Relaxed structures: KCl2

In KCl2, a fraction x of the K atoms was replaced by Rb. Every composition used one cell of 12 atoms with 4 of these sites, and the atoms and the lattice relaxed.

KCl2 (P-1), relaxed in PBEsol (VASP):
{"group": "P-1", "cell": {"a": 4.333, "b": 4.426, "c": 10.042, "alpha": 93.52, "beta": 102.45, "gamma": 90.0}, "sites": [["Cl", "2i", 0.3204, 0.2825, 0.642], ["Cl", "2i", 0.4504, 0.0853, 0.9012], ["K", "2i", 0.1615, 0.2166, 0.3221]]}

RbCl2 (P-1), relaxed in PBEsol (VASP):
{"group": "P-1", "cell": {"a": 4.538, "b": 4.605, "c": 10.227, "alpha": 90.78, "beta": 102.81, "gamma": 90.01}, "sites": [["Cl", "2i", 0.3205, 0.2655, 0.6417], ["Cl", "2i", 0.4498, 0.0806, 0.8999], ["Rb", "2i", 0.1577, 0.2373, 0.3148]]}
